Relaxed structures: Sn3PtS8

One point defect at a time was put into Sn3PtS8: Pt-on-S antisite (next to 3 Sn); Sn-on-S antisite (next to 1 Pt and 2 Sn); S-on-Sn antisite. The perfect cell has 24 atoms. Its lattice was held, and the atoms relaxed.

Sn3PtS8 (R-3m), relaxed in r2SCAN+D3(BJ) (VASP):
{"group": "R-3m", "cell": {"a": 7.248, "c": 17.681}, "sites": [["Pt", "3a", 0, 0, 0], ["S", "6c", 0, 0, 0.25], ["S", "18h", 0.0201, 0.51, 0.7447], ["Sn", "9e", 0, 0.5, 0]]}

A neutral Pt-on-S antisite (next to 3 Sn) in Sn3PtS8 (R-3m), 24-atom cell, relaxed in r2SCAN+D3(BJ) (VASP):
{"group": "R3m", "cell": {"a": 7.248, "c": 35.361}, "sites": [["Pt", "3a", 0, 0, 0.0025], ["Pt", "3a", 0, 0, 0.1175], ["Pt", "3a", 0, 0, 0.498], ["S", "3a", 0, 0, 0.3779], ["S", "3a", 0, 0, 0.6286], ["S", "3a", 0, 0, 0.8707], ["S", "9b", 0.0199, 0.51, 0.6302], ["S", "9b", 0.0241, 0.512, 0.1251], ["S", "9b", 0.1773, 0.3545, 0.204], ["S", "9b", 0.179, 0.3579, 0.7091], ["Sn", "9b", 0.0021, 0.5011, 0.0029], ["Sn", "9b", 0.1702, 0.3405, 0.8303]]}

A neutral Pt-on-S antisite (next to 3 Sn) in Sn3PtS8 (R-3m), 24-atom cell, relaxed in rev-vdW-DF2 (VASP):
{"group": "R3m", "cell": {"a": 7.3, "c": 35.212}, "sites": [["Pt", "3a", 0, 0, 0.0027], ["Pt", "3a", 0, 0, 0.1163], ["Pt", "3a", 0, 0, 0.4977], ["S", "3a", 0, 0, 0.3791], ["S", "3a", 0, 0, 0.6282], ["S", "3a", 0, 0, 0.871], ["S", "9b", 0.0213, 0.5106, 0.6298], ["S", "9b", 0.0257, 0.5128, 0.1243], ["S", "9b", 0.178, 0.356, 0.2043], ["S", "9b", 0.1804, 0.3608, 0.7101], ["Sn", "9b", 0.0024, 0.5012, 0.0033], ["Sn", "9b", 0.1704, 0.3408, 0.8299]]}

A neutral Sn-on-S antisite (next to 1 Pt and 2 Sn) in Sn3PtS8 (R-3m), 24-atom cell, relaxed in r2SCAN+D3(BJ) (VASP):
24
Lattice="-3.6238 6.2766 0 3.6238 6.2766 0 -3.6238 2.0922 -11.787" pbc="T T T"
Sn -3.628 8.37 -11.751
Pt -0.003 8.359 -11.754
Sn -1.81 5.204 -11.681
Sn -1.838 11.458 -11.686
S -5.544 7.373 -10.376
S -1.702 7.393 -10.376
S -3.625 4.033 -10.344
S -3.634 10.421 -10.23
S -1.847 5.597 -7.627
S 0.026 8.347 -7.459
S -3.737 8.479 -7.314
S -1.983 11.323 -7.292
Sn -3.346 4.263 -6.381
Sn -1.86 7.497 -5.863
Pt -3.65 10.37 -5.919
Sn -1.827 13.481 -5.917
S -1.769 3.122 -4.618
S -3.754 5.836 -4.443
S 0.085 5.965 -4.44
Sn -1.982 10.204 -3.744
S -0.017 4.146 -1.428
S -1.913 7.27 -1.353
S 1.917 7.253 -1.348
S -0.007 10.56 -1.314

A neutral Sn-on-S antisite (next to 1 Pt and 2 Sn) in Sn3PtS8 (R-3m), 24-atom cell, relaxed in rev-vdW-DF2 (VASP):
24
Lattice="-3.6498 6.3216 0 3.6498 6.3216 0 -3.6498 2.1072 -11.7374" pbc="T T T"
Sn -3.649 8.42 -11.705
Pt 0.001 8.408 -11.706
Sn -1.818 5.229 -11.622
Sn -1.852 11.522 -11.619
S -3.643 4.035 -10.273
S -5.587 7.424 -10.308
S -1.697 7.44 -10.309
S -3.658 10.477 -10.147
S -1.865 5.649 -7.64
S 0.02 8.412 -7.464
S -3.772 8.561 -7.305
S -2.017 11.414 -7.278
Sn -3.377 4.306 -6.366
Pt -3.69 10.456 -5.897
Sn -1.845 13.589 -5.887
Sn -1.877 7.558 -5.842
S -1.785 3.166 -4.581
S -3.771 5.9 -4.4
S 0.073 6.013 -4.405
Sn -1.98 10.287 -3.709
S -0.017 4.159 -1.446
S -1.929 7.314 -1.369
S 1.947 7.288 -1.364
S -0.003 10.63 -1.325

A neutral S-on-Sn antisite in Sn3PtS8 (R-3m), 24-atom cell, relaxed in r2SCAN+D3(BJ) (VASP):
{"group": "C2/m", "cell": {"a": 12.553, "b": 7.248, "c": 12.508, "beta": 109.54}, "sites": [["Pt", "2a", 0, 0, 0], ["Pt", "2d", 0, 0.5, 0.5], ["S", "2c", 0, 0, 0.5], ["S", "4i", 0.1178, 0, 0.8831], ["S", "4i", 0.1183, 0.5, 0.3841], ["S", "4i", 0.1187, 0, 0.3785], ["S", "4i", 0.1248, 0.5, 0.8745], ["S", "8j", 0.1132, 0.2575, 0.6144], ["S", "8j", 0.1174, 0.2347, 0.1174], ["Sn", "2b", 0, 0.5, 0], ["Sn", "4e", 0.25, 0.25, 0], ["Sn", "4f", 0.25, 0.25, 0.5]]}

A neutral S-on-Sn antisite in Sn3PtS8 (R-3m), 24-atom cell, relaxed in rev-vdW-DF2 (VASP):
{"group": "C2/m", "cell": {"a": 12.643, "b": 7.3, "c": 12.471, "beta": 109.75}, "sites": [["Pt", "2a", 0, 0, 0], ["Pt", "2d", 0, 0.5, 0.5], ["S", "2c", 0, 0, 0.5], ["S", "4i", 0.1165, 0, 0.8815], ["S", "4i", 0.117, 0.5, 0.3825], ["S", "4i", 0.1174, 0, 0.3761], ["S", "4i", 0.124, 0.5, 0.872], ["S", "8j", 0.1132, 0.2583, 0.6162], ["S", "8j", 0.1176, 0.2335, 0.1192], ["Sn", "2b", 0, 0.5, 0], ["Sn", "4e", 0.25, 0.25, 0], ["Sn", "4f", 0.25, 0.25, 0.5]]}
